Relaxed structures: TaPt2S3Se3

Biaxial strain was applied to TaPt2S3Se3 in the (100) plane. Positive strain is tensile. Indices refer to the conventional cell of the ordered crystal (Cm). The atoms and the rest of the lattice relaxed, so that the only stress is the imposed one.

TaPt2S3Se3 (Cm), relaxed in rev-vdW-DF2 (VASP):
{"group": "Cm", "cell": {"a": 12.74, "b": 3.568, "c": 8.3, "beta": 103.93}, "sites": [["Pt", "2a", 0.0041, 0, 0.0019], ["Pt", "2a", 0.1817, 0.5, 0.3583], ["S", "2a", 0.1366, 0.5, 0.0514], ["S", "2a", 0.185, 0.5, 0.6577], ["S", "2a", 0.3186, 0, 0.3446], ["Se", "2a", 0.0337, 0, 0.3154], ["Se", "2a", 0.3624, 0, 0.9591], ["Se", "2a", 0.4684, 0.5, 0.6882], ["Ta", "2a", 0.3095, 0, 0.6234]]}

TaPt2S3Se3 (Cm), +1.2% biaxial strain in the (100) plane, relaxed in r2SCAN+D3(BJ) (VASP):
{"group": "Cm", "cell": {"a": 12.821, "b": 3.595, "c": 8.481, "beta": 106.34}, "sites": [["Pt", "2a", 0.0029, 0, 0.0047], ["Pt", "2a", 0.1787, 0.5, 0.3546], ["S", "2a", 0.1336, 0.5, 0.0582], ["S", "2a", 0.1885, 0.5, 0.6439], ["S", "2a", 0.3144, 0, 0.3498], ["Se", "2a", 0.0332, 0, 0.3097], ["Se", "2a", 0.3634, 0, 0.9569], ["Se", "2a", 0.4712, 0.5, 0.698], ["Ta", "2a", 0.3141, 0, 0.6242]]}

TaPt2S3Se3 (Cm), +1.2% biaxial strain in the (100) plane, relaxed in rev-vdW-DF2 (VASP):
{"group": "Cm", "cell": {"a": 12.642, "b": 3.611, "c": 8.4, "beta": 104.91}, "sites": [["Pt", "2a", 0.003, 0, 0.0034], ["Pt", "2a", 0.1814, 0.5, 0.3581], ["S", "2a", 0.1358, 0.5, 0.0558], ["S", "2a", 0.1856, 0.5, 0.6514], ["S", "2a", 0.3198, 0, 0.3465], ["Se", "2a", 0.0324, 0, 0.3139], ["Se", "2a", 0.3609, 0, 0.9562], ["Se", "2a", 0.4704, 0.5, 0.693], ["Ta", "2a", 0.3107, 0, 0.6219]]}

TaPt2S3Se3 (Cm), +2.4% biaxial strain in the (100) plane, relaxed in r2SCAN+D3(BJ) (VASP):
{"group": "Cm", "cell": {"a": 12.699, "b": 3.638, "c": 8.583, "beta": 107.18}, "sites": [["Pt", "2a", 0.0022, 0, 0.0053], ["Pt", "2a", 0.1787, 0.5, 0.3544], ["S", "2a", 0.1336, 0.5, 0.0614], ["S", "2a", 0.188, 0.5, 0.639], ["S", "2a", 0.3157, 0, 0.3528], ["Se", "2a", 0.0322, 0, 0.3071], ["Se", "2a", 0.362, 0, 0.954], ["Se", "2a", 0.4728, 0.5, 0.7023], ["Ta", "2a", 0.3145, 0, 0.6237]]}

TaPt2S3Se3 (Cm), +2.4% biaxial strain in the (100) plane, relaxed in rev-vdW-DF2 (VASP):
{"group": "Cm", "cell": {"a": 12.533, "b": 3.654, "c": 8.5, "beta": 105.84}, "sites": [["Pt", "2a", 0.002, 0, 0.0045], ["Pt", "2a", 0.1814, 0.5, 0.3579], ["S", "2a", 0.1354, 0.5, 0.0595], ["S", "2a", 0.1858, 0.5, 0.6459], ["S", "2a", 0.3212, 0, 0.3489], ["Se", "2a", 0.0314, 0, 0.3119], ["Se", "2a", 0.3594, 0, 0.9532], ["Se", "2a", 0.4722, 0.5, 0.6976], ["Ta", "2a", 0.3113, 0, 0.6207]]}

TaPt2S3Se3 (Cm), +3.6% biaxial strain in the (100) plane, relaxed in r2SCAN+D3(BJ) (VASP):
{"group": "Cm", "cell": {"a": 12.571, "b": 3.68, "c": 8.685, "beta": 108.04}, "sites": [["Pt", "2a", 0.0017, 0, 0.0058], ["Pt", "2a", 0.1788, 0.5, 0.3541], ["S", "2a", 0.134, 0.5, 0.0645], ["S", "2a", 0.1872, 0.5, 0.6341], ["S", "2a", 0.3174, 0, 0.3564], ["Se", "2a", 0.0312, 0, 0.3043], ["Se", "2a", 0.3606, 0, 0.951], ["Se", "2a", 0.4745, 0.5, 0.7065], ["Ta", "2a", 0.3147, 0, 0.6233]]}

TaPt2S3Se3 (Cm), +3.6% biaxial strain in the (100) plane, relaxed in rev-vdW-DF2 (VASP):
{"group": "Cm", "cell": {"a": 12.421, "b": 3.697, "c": 8.6, "beta": 106.8}, "sites": [["Pt", "2a", 0.0012, 0, 0.0053], ["Pt", "2a", 0.1815, 0.5, 0.3577], ["S", "2a", 0.1352, 0.5, 0.0628], ["S", "2a", 0.1855, 0.5, 0.6407], ["S", "2a", 0.3227, 0, 0.3518], ["Se", "2a", 0.0305, 0, 0.3097], ["Se", "2a", 0.3579, 0, 0.9501], ["Se", "2a", 0.4739, 0.5, 0.7022], ["Ta", "2a", 0.3116, 0, 0.6197]]}

TaPt2S3Se3 (Cm), +3.6% biaxial strain in the (100) plane, other dimensions held, relaxed in r2SCAN+D3(BJ) (VASP):
{"group": "Cm", "cell": {"a": 12.966, "b": 3.68, "c": 8.681, "beta": 106.0}, "sites": [["Pt", "2a", 0.0029, 0, 0.006], ["Pt", "2a", 0.1754, 0.5, 0.3506], ["S", "2a", 0.1306, 0.5, 0.0626], ["S", "2a", 0.192, 0.5, 0.6362], ["S", "2a", 0.3092, 0, 0.3545], ["Se", "2a", 0.0346, 0, 0.3054], ["Se", "2a", 0.3668, 0, 0.9554], ["Se", "2a", 0.4711, 0.5, 0.7035], ["Ta", "2a", 0.3176, 0, 0.6258]]}

TaPt2S3Se3 (Cm), +3.6% biaxial strain in the (100) plane, other dimensions held, relaxed in rev-vdW-DF2 (VASP):
{"group": "Cm", "cell": {"a": 12.77, "b": 3.697, "c": 8.599, "beta": 104.42}, "sites": [["Pt", "2a", 0.003, 0, 0.0041], ["Pt", "2a", 0.1794, 0.5, 0.3563], ["S", "2a", 0.133, 0.5, 0.0605], ["S", "2a", 0.1881, 0.5, 0.6447], ["S", "2a", 0.316, 0, 0.3513], ["Se", "2a", 0.0348, 0, 0.3098], ["Se", "2a", 0.3643, 0, 0.9536], ["Se", "2a", 0.4692, 0.5, 0.6975], ["Ta", "2a", 0.3122, 0, 0.6222]]}
